Relaxed structures from a DFT study of interstitial Au in Y2O3 (Ia-3)

They can include metastable forms and reference structures, such as a clean host or a free molecule. Learned potentials proposed many of the starting structures, and made any amorphous part.

A periodic cell (AuO48Y32, net moment 1 μB), relaxed in HSE06:
81
Lattice="0 0 -10.6087 0 10.6087 0 10.6087 0 0" pbc="T T T"
Y 0.06 0.06 -10.555
O 3.963 1.399 -9.779
O 6.786 3.916 -9.589
O 1.48 6.696 -9.593
O 9.14 9.248 -9.577
O 6.353 6.793 -9.252
O 9.512 1.504 -9.2
O 0.838 3.963 -9.218
O 3.904 4.323 -9.217
O 4.285 9.057 -9.24
O 6.696 1.021 -9.134
O 9.204 6.364 -9.137
O 1.414 9.512 -9.11
Au 2.203 2.202 -8.412
Y 5.303 2.627 -8.365
Y 10.594 7.95 -8.318
Y 2.25 5.303 -7.987
Y 7.58 5.307 -7.989
Y 8.281 10.58 -7.964
Y 3.067 10.374 -7.902
Y 5.324 7.892 -7.606
Y 10.376 2.711 -7.548
O 9.135 4.316 -6.753
O 3.896 6.309 -6.816
O 6.677 9.524 -6.808
O 1.397 0.836 -6.651
O 4.323 1.397 -6.71
O 6.309 3.798 -6.719
O 1.026 6.786 -6.698
O 9.543 9.097 -6.684
O 6.78 6.656 -6.358
O 9.057 1.374 -6.33
O 1.397 3.905 -6.292
O 3.862 9.134 -6.297
Y 2.627 2.25 -5.312
Y 7.892 3.009 -5.29
Y 5.272 5.271 -5.342
Y 10.579 5.313 -5.291
Y 2.625 7.579 -5.306
Y 7.951 8.277 -5.308
Y 5.324 10.579 -5.301
Y 10.574 10.58 -5.272
O 6.793 1.363 -4.261
O 3.798 3.896 -4.306
O 9.102 6.681 -4.251
O 1.477 9.204 -4.25
O 4.257 6.78 -3.958
O 1.021 1.48 -3.918
O 9.524 3.806 -3.938
O 6.364 9.102 -3.933
O 3.916 1.026 -3.828
O 6.656 4.256 -3.834
O 1.363 6.353 -3.822
O 9.215 9.532 -3.8
Y 5.307 2.625 -3.035
Y 10.597 7.963 -2.985
Y 3.009 5.324 -2.722
Y 8.278 5.306 -2.664
Y 2.297 10.593 -2.663
Y 7.629 10.597 -2.651
Y 10.58 2.65 -2.333
Y 5.306 7.951 -2.337
O 1.374 4.285 -1.558
O 9.248 1.037 -1.475
O 4.317 3.862 -1.48
O 6.681 6.363 -1.512
O 3.93 9.543 -1.517
O 6.364 1.478 -1.411
O 9.532 6.815 -1.4
O 1.037 9.139 -1.366
O 1.503 1.415 -1.102
O 9.097 3.93 -1.072
O 3.806 6.677 -1.09
O 6.814 9.215 -1.082
Y 2.712 3.067 -0.24
Y 7.95 2.296 -0.021
Y 5.313 5.324 -0.035
Y 10.581 5.343 -0.041
Y 7.963 7.629 -0.018
Y 2.651 8.281 -0.034
Y 5.342 10.575 -0.034

A periodic cell (AuO48Y32, charge -1), relaxed in HSE06:
81
Lattice="0 0 -10.6087 0 10.6087 0 10.6087 0 0" pbc="T T T"
Y 5.306 5.343 -10.595
Y 2.643 8.356 -10.588
O 3.899 1.46 -9.593
O 6.788 3.953 -9.604
O 1.444 6.686 -9.596
O 9.086 9.172 -9.551
O 9.1 6.12 -9.389
O 9.541 1.529 -9.276
O 1.059 3.821 -9.261
O 1.584 9.853 -9.319
O 6.334 6.843 -9.201
O 4.311 9.178 -9.225
O 6.706 1.088 -9.137
O 3.94 4.296 -9.128
Y 5.36 2.748 -8.326
Y 10.383 7.531 -8.304
Y 3.127 0.112 -7.973
Y 8.274 0.074 -8.023
Y 2.327 5.309 -7.954
Y 7.659 5.465 -7.825
Y 0.014 2.688 -7.628
Y 5.282 7.986 -7.586
Au 0.364 9.868 -7.321
O 1.515 1.256 -6.793
O 9.192 4.143 -6.835
O 3.885 6.397 -6.811
O 9.08 6.888 -6.77
O 6.806 9.568 -6.798
O 4.363 1.564 -6.68
O 6.332 3.906 -6.68
O 1.162 6.771 -6.745
O 1.458 3.999 -6.362
O 9.079 1.374 -6.311
O 3.864 9.303 -6.348
O 6.54 6.754 -6.22
Y 10.429 5.494 -5.463
Y 7.964 8.158 -5.352
Y 5.355 0.03 -5.297
Y 2.689 2.4 -5.317
Y 7.922 3.038 -5.316
Y 5.214 5.344 -5.299
Y 2.579 7.717 -5.35
Y 10.513 0.264 -4.954
O 6.807 1.41 -4.243
O 3.787 3.974 -4.216
O 1.468 9.358 -4.178
O 9.056 6.715 -4.087
O 9.526 3.839 -3.962
O 1.154 1.641 -3.864
O 1.327 6.437 -3.865
O 4.179 6.864 -3.931
O 6.322 9.135 -3.923
O 9.184 9.564 -3.863
O 3.964 1.077 -3.817
O 6.646 4.289 -3.815
Y 5.3 2.698 -2.986
Y 10.601 7.981 -2.984
Y 7.576 0.006 -2.663
Y 8.273 5.307 -2.651
Y 2.958 5.377 -2.678
Y 2.358 0.055 -2.614
Y 0.005 2.723 -2.316
Y 5.276 7.981 -2.327
O 9.244 1.055 -1.575
O 1.397 4.277 -1.533
O 6.651 6.374 -1.507
O 3.935 9.6 -1.473
O 6.354 1.519 -1.388
O 4.258 3.863 -1.382
O 9.577 6.82 -1.388
O 1.045 9.14 -1.377
O 9.129 3.922 -1.094
O 6.784 9.251 -1.063
O 1.483 1.425 -1.047
O 3.795 6.723 -1.047
Y 0.014 5.286 -0.093
Y 5.327 0.027 -0.009
Y 10.606 0.008 -0.022
Y 7.954 2.367 -0.025
Y 2.671 3.023 -0.011
Y 7.928 7.592 -0.043

A periodic cell (AuO48Y32, charge -2, net moment 1 μB), relaxed in HSE06:
81
Lattice="0 0 -10.6087 0 10.6087 0 10.6087 0 0" pbc="T T T"
Y 7.979 2.317 -10.589
Y 5.222 10.605 -10.546
O 6.805 3.924 -9.57
O 1.535 6.646 -9.574
O 3.775 1.369 -9.542
O 9.126 9.186 -9.431
O 9.574 1.453 -9.29
O 1.101 3.779 -9.257
O 1.373 9.564 -9.259
O 9.272 6.327 -9.175
O 6.351 6.773 -9.241
O 4.23 9.089 -9.195
O 6.67 1.042 -9.098
O 3.944 4.235 -9.147
Y 5.298 2.64 -8.301
Y 0.091 7.978 -8.291
Y 2.329 5.277 -7.979
Y 7.626 5.345 -8.027
Y 8.313 10.603 -7.972
Y 2.978 10.508 -7.943
Y 0.001 2.673 -7.675
Y 5.323 7.942 -7.637
O 1.479 1.197 -6.944
O 9.243 4.334 -6.831
O 3.935 6.336 -6.822
O 6.694 9.534 -6.812
O 4.302 1.449 -6.689
O 6.333 3.864 -6.729
O 1.05 6.697 -6.711
O 9.569 9.045 -6.672
O 9.104 1.503 -6.547
O 6.8 6.681 -6.369
O 1.51 3.94 -6.35
O 3.921 9.201 -6.293
Y 0.473 10.405 -5.638
Y 7.954 3.081 -5.376
Y 2.623 7.608 -5.365
Y 7.923 8.258 -5.363
Y 2.718 2.343 -5.342
Y 0.029 5.324 -5.307
Y 5.306 5.321 -5.309
Y 5.355 10.599 -5.275
Au 8.776 0.282 -4.512
O 6.693 1.53 -4.399
O 3.853 3.926 -4.27
O 9.128 6.777 -4.242
O 1.501 9.167 -4.194
O 1.178 1.459 -4.038
O 9.574 3.832 -3.966
O 4.26 6.784 -3.938
O 3.974 1.038 -3.81
O 6.701 4.303 -3.845
O 1.395 6.319 -3.823
O 6.403 9.073 -3.837
Y 5.347 2.637 -3.012
Y 10.566 7.985 -2.856
Y 2.992 5.284 -2.671
Y 8.35 5.273 -2.655
Y 2.348 10.595 -2.667
Y 10.597 2.569 -2.396
Y 5.284 7.915 -2.275
Y 7.597 10.402 -2.233
O 9.142 9.086 -1.571
O 9.172 1.174 -1.467
O 1.397 4.176 -1.539
O 6.736 6.324 -1.515
O 3.944 9.569 -1.495
O 4.275 3.789 -1.39
O 9.717 6.544 -1.431
O 1.231 9.048 -1.42
O 6.315 1.444 -1.33
O 1.458 1.325 -1.121
O 9.124 3.888 -1.057
O 3.827 6.638 -1.058
O 6.546 9.1 -0.796
Y 10.47 10.42 -0.192
Y 8.123 7.663 -0.13
Y 2.645 2.936 -0.042
Y 0.029 5.225 -0.01
Y 5.34 5.296 -0.011
Y 2.672 8.275 -0.008

A periodic cell (AuO48Y32, charge -3), relaxed in HSE06:
81
Lattice="0 0 -10.6087 0 10.6087 0 10.6087 0 0" pbc="T T T"
Y 5.327 0.041 -10.596
Y 5.279 5.36 -10.592
Y 2.613 8.407 -10.526
O 3.93 1.499 -9.624
O 6.767 3.953 -9.609
O 1.403 6.702 -9.614
O 9.097 9.154 -9.603
O 1.706 10.147 -9.523
O 9.061 6.086 -9.396
O 9.537 1.529 -9.272
O 1.052 3.815 -9.276
O 6.328 6.839 -9.202
O 4.339 9.185 -9.204
O 6.717 1.085 -9.129
O 3.932 4.3 -9.136
Y 5.35 2.728 -8.335
Y 10.317 7.494 -8.235
Y 8.368 0.03 -7.979
Y 2.302 5.298 -7.963
Y 3.139 0.069 -7.915
Y 7.628 5.436 -7.823
Y 0.022 2.656 -7.626
Y 5.291 8.002 -7.566
Au 0.7 9.606 -7.256
O 1.493 1.289 -6.769
O 9.176 4.103 -6.848
O 3.858 6.408 -6.832
O 6.809 9.591 -6.803
O 4.369 1.584 -6.655
O 6.312 3.907 -6.675
O 1.093 6.605 -6.738
O 9.037 6.782 -6.737
O 1.464 3.966 -6.361
O 9.073 1.386 -6.313
O 4.014 9.297 -6.261
O 6.528 6.761 -6.223
Y 2.477 7.814 -5.504
Y 10.411 5.448 -5.443
Y 8.001 8.18 -5.373
Y 5.397 0.042 -5.288
Y 2.676 2.395 -5.312
Y 7.916 3.031 -5.324
Y 5.182 5.381 -5.293
Y 10.578 0.177 -5.08
O 6.825 1.433 -4.212
O 3.772 3.989 -4.209
O 9.055 6.721 -4.077
O 1.49 9.333 -4.1
O 9.497 3.841 -3.961
O 1.119 1.618 -3.893
O 1.31 6.43 -3.877
O 4.193 6.874 -3.921
O 6.349 9.157 -3.905
O 3.964 1.092 -3.793
O 6.629 4.304 -3.816
O 9.212 9.579 -3.843
Y 5.292 2.712 -2.981
Y -0.001 7.981 -2.981
Y 7.598 0.009 -2.659
Y 8.257 5.317 -2.651
Y 2.94 5.423 -2.697
Y 2.347 0.055 -2.602
Y 10.601 2.715 -2.338
Y 5.256 8.001 -2.33
O 9.225 1.086 -1.559
O 1.378 4.297 -1.552
O 6.632 6.379 -1.509
O 3.93 9.613 -1.459
O 6.351 1.531 -1.384
O 4.249 3.881 -1.385
O 9.558 6.811 -1.388
O 1.023 9.122 -1.362
O 1.464 1.471 -1.109
O 9.112 3.925 -1.1
O 6.784 9.258 -1.061
O 3.777 6.748 -1.033
Y 0.002 5.293 -0.093
Y 10.6 0.019 -0.02
Y 7.948 2.359 -0.009
Y 2.663 3.012 -0.024
Y 7.924 7.592 -0.043

A periodic cell (AuO48Y32, charge +3, net moment 2 μB), relaxed in HSE06:
81
Lattice="0 0 -10.6087 0 10.6087 0 10.6087 0 0" pbc="T T T"
O 3.814 1.383 -9.57
O 6.769 3.919 -9.596
O 1.51 6.683 -9.556
O 9.032 9.204 -9.449
O 9.557 1.509 -9.229
O 1.051 3.816 -9.226
O 6.463 6.88 -9.205
O 4.226 9.107 -9.238
O 6.674 1.076 -9.108
O 3.931 4.28 -9.133
O 1.384 9.596 -9.143
O 9.205 6.462 -9.031
Y 5.261 2.646 -8.313
Y 0.212 7.965 -8.294
Y 2.989 0.034 -7.965
Y 7.617 5.091 -7.966
Au 7.956 7.955 -7.956
Y 8.295 0.212 -7.946
Y 2.314 5.268 -7.947
Y 0.042 2.656 -7.599
Y 5.092 7.946 -7.617
O 6.707 9.448 -6.881
O 1.373 1.022 -6.779
O 9.238 4.226 -6.804
O 3.919 6.315 -6.769
O 4.252 1.486 -6.686
O 6.355 3.793 -6.683
O 1.077 6.804 -6.673
O 9.449 9.031 -6.707
O 6.881 6.707 -6.463
O 3.794 9.228 -6.356
O 9.143 1.383 -6.316
O 1.49 3.919 -6.342
Y 0.023 0.021 -5.26
Y 5.26 0.023 -5.282
Y 2.648 2.304 -5.299
Y 7.965 2.988 -5.271
Y 0.001 5.301 -5.302
Y 5.282 5.259 -5.28
Y 2.647 7.599 -5.26
Y 7.947 8.294 -5.091
O 6.779 1.372 -4.281
O 3.829 3.923 -4.269
O 1.487 9.226 -4.252
O 9.108 6.673 -4.226
O 1.035 1.474 -3.923
O 9.569 3.813 -3.92
O 4.281 6.778 -3.931
O 6.316 9.143 -3.92
O 3.924 1.033 -3.829
O 6.686 4.251 -3.816
O 1.383 6.341 -3.814
O 9.229 9.556 -3.794
Y 5.299 2.647 -2.998
Y 0.034 7.947 -2.988
Y 2.998 5.299 -2.656
Y 8.312 5.261 -2.656
Y 2.305 0.003 -2.648
Y 7.6 0.041 -2.647
Y 0.004 2.655 -2.305
Y 5.27 7.965 -2.315
O 9.226 1.051 -1.487
O 1.38 4.269 -1.474
O 6.683 6.355 -1.509
O 3.921 9.569 -1.489
O 6.343 1.489 -1.383
O 4.269 3.828 -1.38
O 9.597 6.768 -1.383
O 1.022 9.133 -1.372
O 3.817 6.685 -1.051
O 6.804 9.238 -1.077
O 1.475 1.379 -1.034
O 9.133 3.93 -1.022
Y 7.966 7.617 -0.212
Y 0.022 0.043 -0.023
Y 5.303 0.001 -0.001
Y 7.947 2.314 -0.032
Y 2.655 2.998 -0.004
Y 0.043 5.279 -0.021
Y 5.28 5.281 -0.043
Y 2.656 8.312 -0.043

A periodic cell (AuO48Y32, charge +5), relaxed in DD-RSH-CAM:
81
Lattice="0 0 -10.6087 0 10.6087 0 10.6087 0 0" pbc="T T T"
O 3.82 1.387 -9.562
O 6.768 3.95 -9.607
O 1.478 6.676 -9.543
O 8.829 9.13 -9.301
O 9.543 1.477 -9.236
O 1.055 3.813 -9.23
O 3.932 4.285 -9.157
O 4.186 9.109 -9.247
O 6.665 1.117 -9.11
O 6.612 7.082 -9.131
O 1.353 9.606 -9.144
O 9.131 6.61 -8.829
Y 5.246 2.661 -8.31
Y 0.281 7.957 -8.257
Y 2.981 0.053 -7.966
Y 8.257 0.28 -7.954
Y 7.655 5.022 -7.957
Au 7.956 7.955 -7.955
Y 2.322 5.249 -7.946
Y 5.022 7.954 -7.655
Y 0.057 2.641 -7.602
O 6.781 9.3 -7.083
O 1.372 1.017 -6.755
O 9.247 4.185 -6.802
O 3.951 6.305 -6.768
O 9.301 8.829 -6.781
O 4.249 1.488 -6.682
O 6.369 3.825 -6.676
O 1.118 6.802 -6.664
O 7.082 6.781 -6.611
O 1.483 3.915 -6.35
O 3.825 9.235 -6.369
O 9.144 1.352 -6.305
Y 2.642 2.315 -5.304
Y 5.227 5.2 -5.252
Y 0.008 5.294 -5.295
Y 0.051 0.075 -5.201
Y 5.201 0.051 -5.227
Y 7.966 2.981 -5.25
Y 2.662 7.602 -5.246
Y 7.955 8.256 -5.022
O 6.755 1.371 -4.285
O 3.825 3.912 -4.258
O 9.11 6.664 -4.185
O 1.489 9.229 -4.249
O 6.306 9.143 -3.951
O 1.046 1.477 -3.913
O 9.562 3.82 -3.915
O 4.286 6.755 -3.931
O 3.913 1.045 -3.825
O 6.682 4.248 -3.814
O 1.388 6.35 -3.821
O 9.236 9.543 -3.825
Y 5.304 2.642 -2.987
Y 0.053 7.945 -2.981
Y 7.603 0.057 -2.662
Y 2.987 5.303 -2.661
Y 8.31 5.245 -2.641
Y 2.316 10.608 -2.642
Y 0 2.66 -2.316
Y 5.25 7.966 -2.322
O 9.23 1.054 -1.489
O 1.39 4.257 -1.478
O 6.676 6.368 -1.478
O 3.916 9.561 -1.483
O 6.35 1.482 -1.388
O 4.258 3.825 -1.39
O 9.607 6.767 -1.352
O 1.018 9.156 -1.372
O 3.814 6.681 -1.055
O 6.802 9.247 -1.117
O 1.478 1.389 -1.046
O 9.157 3.931 -1.018
Y 7.957 7.655 -0.281
Y 0.076 0.102 -0.051
Y 7.946 2.322 -0.054
Y 5.252 5.227 -0.102
Y 0.102 5.251 -0.076
Y 2.641 8.309 -0.057
Y 5.295 0.008 -0.008
Y 2.661 2.987 0.001

A periodic cell (AuO48Y32, charge +4, net moment 1 μB), relaxed in DD-RSH-CAM:
81
Lattice="0 0 -10.6087 0 10.6087 0 10.6087 0 0" pbc="T T T"
Y 2.661 2.994 -10.607
O 3.818 1.381 -9.564
O 6.754 3.901 -9.609
O 1.467 6.691 -9.541
O 6.397 6.828 -9.262
O 8.875 9.132 -9.302
O 9.56 1.483 -9.231
O 1.047 3.83 -9.229
O 4.2 9.111 -9.246
O 6.673 1.086 -9.102
O 3.919 4.274 -9.149
O 1.361 9.603 -9.146
O 9.104 6.591 -8.882
Y 5.248 2.645 -8.316
Y 0.238 7.986 -8.241
Y 2.99 0.038 -7.964
Y 7.616 5.044 -7.983
Au 7.956 7.956 -7.956
Y 8.296 0.258 -7.929
Y 2.313 5.264 -7.948
Y 5.066 7.924 -7.671
Y 0.056 2.657 -7.595
O 6.808 9.32 -7.03
O 1.384 1.028 -6.763
O 9.239 4.216 -6.81
O 3.943 6.308 -6.766
O 4.256 1.473 -6.682
O 6.353 3.819 -6.681
O 1.103 6.8 -6.666
O 7.037 6.779 -6.61
O 9.516 9.083 -6.649
O 3.836 9.219 -6.371
O 9.158 1.401 -6.303
O 1.486 3.921 -6.348
Y 2.642 2.308 -5.304
Y 7.968 2.995 -5.261
Y 5.234 5.209 -5.258
Y 0.007 5.3 -5.297
Y 2.659 7.601 -5.25
Y 0.04 0.046 -5.234
Y 5.216 0.038 -5.237
Y 8.005 8.304 -5.072
O 6.766 1.369 -4.287
O 3.831 3.911 -4.263
O 9.116 6.678 -4.208
O 1.496 9.226 -4.239
O 6.334 9.14 -3.954
O 1.056 1.484 -3.909
O 9.564 3.826 -3.918
O 4.282 6.758 -3.935
O 3.921 1.037 -3.828
O 6.683 4.249 -3.822
O 1.385 6.348 -3.816
O 9.244 9.556 -3.778
Y 5.306 2.643 -2.988
Y 0.046 7.947 -2.971
Y 7.602 0.046 -2.651
Y 2.993 5.3 -2.658
Y 8.31 5.256 -2.652
Y 2.31 0.001 -2.646
Y 10.606 2.659 -2.315
Y 5.257 7.964 -2.332
O 9.229 1.053 -1.481
O 1.382 4.265 -1.475
O 6.668 6.355 -1.526
O 3.918 9.563 -1.488
O 6.348 1.476 -1.385
O 4.248 3.818 -1.393
O 1.021 9.152 -1.368
O 9.578 6.77 -1.349
O 3.807 6.685 -1.064
O 6.796 9.233 -1.095
O 1.473 1.391 -1.04
O 9.146 3.933 -1.016
Y 7.907 7.607 -0.232
Y 0.087 5.264 -0.066
Y 5.264 5.256 -0.069
Y 2.645 8.31 -0.053
Y 5.296 0.002 -0.006
Y 0.069 0.093 -0.045
Y 7.945 2.307 -0.042

A periodic cell (AuO48Y32, charge +3), relaxed in DD-RSH-CAM:
81
Lattice="0 0 -10.6087 0 10.6087 0 10.6087 0 0" pbc="T T T"
Y 2.644 2.991 -10.603
Y 5.303 10.6 -10.606
O 3.818 1.371 -9.566
O 6.74 3.853 -9.622
O 1.452 6.705 -9.529
O 6.223 6.69 -9.34
O 8.898 9.125 -9.29
O 9.58 1.478 -9.225
O 1.027 3.845 -9.226
O 4.203 9.114 -9.249
O 6.694 1.055 -9.091
O 3.894 4.239 -9.146
O 1.366 9.608 -9.14
O 9.069 6.577 -8.904
Y 5.256 2.626 -8.324
Y 0.203 8.034 -8.199
Y 2.999 0.026 -7.957
Y 7.557 5.071 -8.02
Y 2.305 5.276 -7.955
Au 7.956 7.955 -7.955
Y 8.354 0.231 -7.892
Y 5.1 7.877 -7.713
Y 0.047 2.676 -7.587
O 6.842 9.333 -7.008
O 1.41 1.063 -6.766
O 9.218 4.247 -6.821
O 3.937 6.303 -6.772
O 4.276 1.457 -6.686
O 6.333 3.823 -6.687
O 1.101 6.797 -6.663
O 7.013 6.784 -6.621
O 9.69 9.221 -6.571
O 3.851 9.206 -6.382
O 9.172 1.449 -6.29
O 1.485 3.932 -6.346
Y 5.243 0.015 -5.257
Y 2.66 2.312 -5.309
Y 7.963 3.015 -5.276
Y 5.248 5.232 -5.265
Y 0.001 5.311 -5.306
Y 2.661 7.611 -5.262
Y 0.058 0.056 -5.239
Y 8.079 8.359 -5.118
O 6.783 1.365 -4.289
O 3.846 3.915 -4.279
O 9.128 6.697 -4.221
O 1.526 9.235 -4.211
O 6.365 9.13 -3.962
O 1.108 1.53 -3.88
O 9.561 3.836 -3.917
O 4.27 6.762 -3.944
O 3.944 1.025 -3.839
O 6.684 4.252 -3.825
O 1.379 6.352 -3.817
O 9.264 9.572 -3.739
Y 5.308 2.637 -2.996
Y 0.047 7.957 -2.957
Y 2.979 5.288 -2.666
Y 8.309 5.276 -2.658
Y 2.324 0.014 -2.638
Y 7.604 0.026 -2.645
Y 10.604 2.666 -2.308
Y 5.256 7.954 -2.346
O 6.648 6.338 -1.564
O 9.229 1.05 -1.478
O 1.36 4.277 -1.465
O 3.925 9.559 -1.486
O 6.351 1.467 -1.387
O 4.196 3.772 -1.424
O 1.034 9.149 -1.359
O 9.546 6.781 -1.341
O 3.778 6.675 -1.092
O 6.784 9.215 -1.082
O 1.458 1.387 -1.024
O 9.129 3.937 -1.014
Y 7.833 7.553 -0.185
Y 5.245 5.247 -0.064
Y 0.056 0.07 -0.039
Y 7.949 2.286 -0.027
Y 0.061 5.287 -0.047
Y 2.643 8.299 -0.041

A periodic cell (AuO48Y32, charge +2, net moment 1 μB), relaxed in DD-RSH-CAM:
81
Lattice="0 0 -10.6087 0 10.6087 0 10.6087 0 0" pbc="T T T"
Y 5.311 10.597 -10.601
O 3.821 1.372 -9.569
O 6.751 3.87 -9.599
O 1.482 6.702 -9.541
O 9.035 9.186 -9.421
O 6.254 6.71 -9.301
O 9.572 1.498 -9.218
O 1.035 3.841 -9.221
O 4.222 9.117 -9.237
O 6.698 1.052 -9.103
O 3.904 4.243 -9.138
O 1.385 9.589 -9.139
O 9.147 6.463 -9.038
Y 5.266 2.625 -8.323
Y 0.173 8.004 -8.251
Y 2.998 0.023 -7.959
Y 7.563 5.118 -7.999
Y 2.306 5.279 -7.952
Au 7.956 7.956 -7.956
Y 8.349 0.184 -7.913
Y 5.13 7.907 -7.661
Y 0.038 2.677 -7.589
O 6.765 9.448 -6.874
O 1.4 1.059 -6.774
O 9.214 4.25 -6.809
O 3.918 6.321 -6.773
O 4.268 1.461 -6.691
O 6.34 3.804 -6.694
O 1.082 6.794 -6.675
O 9.658 9.201 -6.61
O 6.878 6.725 -6.491
O 3.821 9.209 -6.371
O 9.162 1.431 -6.312
O 1.483 3.93 -6.343
Y 0.042 0.038 -5.257
Y 5.284 0 -5.297
Y 2.664 2.307 -5.303
Y 7.963 3.007 -5.282
Y 5.289 5.275 -5.288
Y 10.602 5.314 -5.311
Y 2.648 7.605 -5.269
Y 8.025 8.345 -5.141
O 6.788 1.369 -4.281
O 3.847 3.922 -4.282
O 9.122 6.696 -4.232
O 1.509 9.232 -4.221
O 1.087 1.515 -3.89
O 9.565 3.829 -3.919
O 4.267 6.774 -3.938
O 6.358 9.131 -3.931
O 3.942 1.025 -3.842
O 6.69 4.252 -3.83
O 1.379 6.348 -3.821
O 9.244 9.567 -3.761
Y 5.304 2.641 -3.008
Y 0.036 7.955 -2.975
Y 2.988 5.286 -2.664
Y 8.314 5.275 -2.662
Y 2.315 0.016 -2.64
Y 7.598 0.027 -2.641
Y 0 2.661 -2.295
Y 5.267 7.955 -2.328
O 9.222 1.05 -1.473
O 1.361 4.277 -1.461
O 6.669 6.344 -1.543
O 3.924 9.562 -1.482
O 6.347 1.473 -1.384
O 4.216 3.787 -1.413
O 9.554 6.78 -1.372
O 1.037 9.136 -1.365
O 3.795 6.678 -1.082
O 6.79 9.215 -1.071
O 1.456 1.38 -1.022
O 9.124 3.933 -1.022
Y 7.887 7.566 -0.162
Y 0.014 0.027 -0.015
Y 7.95 2.295 -0.021
Y 2.64 2.995 0
Y 0.02 5.302 -0.006
Y 5.262 5.264 -0.046
Y 2.655 8.306 -0.035

A periodic cell (AuO48Y32, charge +1), relaxed in DD-RSH-CAM:
81
Lattice="0 0 -10.6087 0 10.6087 0 10.6087 0 0" pbc="T T T"
Y 2.619 3.002 -10.607
Y 10.596 5.294 -10.607
Y 7.964 7.581 -10.586
Y 2.645 8.29 -10.605
O 3.818 1.388 -9.551
O 6.78 3.929 -9.576
O 1.487 6.682 -9.564
O 9.189 9.187 -9.596
O 6.745 1.038 -9.182
O 9.611 1.479 -9.24
O 1.033 3.819 -9.211
O 6.333 6.758 -9.217
O 4.232 9.104 -9.218
O 3.89 4.295 -9.147
O 9.223 6.332 -9.109
O 1.394 9.558 -9.114
Y 5.279 2.788 -8.397
Y 0.024 7.919 -8.311
Y 2.956 10.6 -7.955
Y 8.492 10.58 -8.021
Y 2.269 5.291 -7.949
Y 7.609 5.294 -7.936
Y 10.604 2.651 -7.588
Y 5.269 7.871 -7.626
Au 5.782 0.383 -7.065
O 6.896 9.334 -7.056
O 1.388 1.045 -6.764
O 9.188 4.212 -6.768
O 3.893 6.315 -6.774
O 4.204 1.61 -6.696
O 6.325 3.821 -6.704
O 1.022 6.745 -6.682
O 9.643 9.11 -6.685
O 9.135 1.351 -6.344
O 1.452 3.909 -6.332
O 6.772 6.66 -6.331
O 3.796 9.204 -6.254
Y 2.598 2.341 -5.263
Y 7.89 2.92 -5.313
Y 5.292 5.29 -5.288
Y 10.565 5.267 -5.298
Y 2.606 7.549 -5.284
Y 8.002 8.268 -5.319
Y 0.012 10.594 -5.284
Y 4.982 10.354 -4.691
O 9.115 6.668 -4.258
O 6.651 1.262 -4.183
O 3.797 3.932 -4.232
O 1.5 9.213 -4.225
O 1.007 1.481 -3.902
O 9.511 3.781 -3.928
O 4.242 6.793 -3.9
O 6.394 9 -3.864
O 6.671 4.215 -3.823
O 1.353 6.319 -3.811
O 9.229 9.536 -3.817
O 3.791 1.133 -3.662
Y 10.598 7.925 -2.989
Y 5.294 2.676 -2.948
Y 8.292 5.276 -2.655
Y 2.977 5.297 -2.637
Y 2.203 10.607 -2.582
Y 7.638 10.577 -2.608
Y 10.576 2.657 -2.301
Y 5.313 7.873 -2.236
O 3.937 9.56 -1.555
O 9.225 1.031 -1.478
O 1.365 4.246 -1.478
O 6.691 6.312 -1.462
O 6.351 1.469 -1.363
O 4.237 3.824 -1.36
O 9.548 6.768 -1.382
O 1.033 9.102 -1.36
O 1.45 1.386 -1.021
O 9.118 3.916 -1.049
O 3.814 6.678 -1.028
O 6.786 9.2 -1.018
Y 7.965 2.297 -0.009
Y 5.295 5.307 -0.007
Y 0.013 10.596 -0.002
Y 5.301 10.601 -0.003

A periodic cell (AuO48Y32, net moment 1 μB), relaxed in DD-RSH-CAM:
81
Lattice="0 0 -10.6087 0 10.6087 0 10.6087 0 0" pbc="T T T"
Y 0.06 0.06 -10.554
O 3.985 1.413 -9.775
O 6.779 3.911 -9.584
O 1.471 6.703 -9.588
O 9.144 9.245 -9.574
O 9.505 1.501 -9.202
O 0.841 3.984 -9.203
O 3.897 4.312 -9.229
O 6.352 6.784 -9.247
O 4.278 9.068 -9.231
O 6.703 1.026 -9.144
O 9.198 6.367 -9.144
O 1.413 9.505 -9.113
Au 2.199 2.198 -8.416
Y 5.307 2.625 -8.364
Y 10.589 7.951 -8.319
Y 2.251 5.307 -7.989
Y 7.574 5.308 -7.986
Y 8.287 10.584 -7.965
Y 3.058 10.371 -7.898
Y 10.372 2.715 -7.556
Y 5.325 7.895 -7.602
O 9.133 4.31 -6.75
O 3.895 6.315 -6.81
O 6.682 9.525 -6.801
O 4.312 1.385 -6.717
O 6.315 3.804 -6.72
O 1.03 6.779 -6.703
O 9.537 9.106 -6.687
O 1.412 0.84 -6.63
O 6.772 6.661 -6.361
O 9.068 1.383 -6.336
O 1.386 3.897 -6.303
O 3.864 9.132 -6.304
Y 2.625 2.25 -5.307
Y 7.895 3.012 -5.29
Y 5.269 5.269 -5.345
Y 10.581 5.31 -5.291
Y 2.628 7.574 -5.306
Y 7.95 8.283 -5.308
Y 5.324 10.581 -5.304
Y 10.578 10.581 -5.275
O 6.784 1.368 -4.262
O 3.804 3.895 -4.3
O 9.109 6.684 -4.251
O 1.471 9.198 -4.247
O 4.253 6.772 -3.953
O 1.026 1.471 -3.911
O 9.525 3.813 -3.933
O 6.364 9.109 -3.93
O 3.911 1.03 -3.835
O 6.662 4.253 -3.843
O 1.368 6.352 -3.83
O 9.212 9.529 -3.806
Y 5.308 2.628 -3.04
Y 10.597 7.96 -2.991
Y 3.012 5.325 -2.719
Y 8.283 5.306 -2.664
Y 2.295 10.589 -2.663
Y 7.623 10.597 -2.654
Y 10.584 2.65 -2.328
Y 5.306 7.95 -2.331
O 9.245 1.04 -1.47
O 4.31 3.864 -1.482
O 1.383 4.279 -1.547
O 6.685 6.364 -1.505
O 3.927 9.537 -1.508
O 6.368 1.471 -1.416
O 9.53 6.809 -1.403
O 1.04 9.144 -1.369
O 1.501 1.413 -1.109
O 9.106 3.928 -1.077
O 3.813 6.682 -1.09
O 6.809 9.211 -1.085
Y 2.715 3.059 -0.242
Y 7.951 2.295 -0.025
Y 5.31 5.323 -0.033
Y 10.581 5.339 -0.036
Y 7.96 7.623 -0.017
Y 2.65 8.287 -0.03
Y 5.339 10.578 -0.034
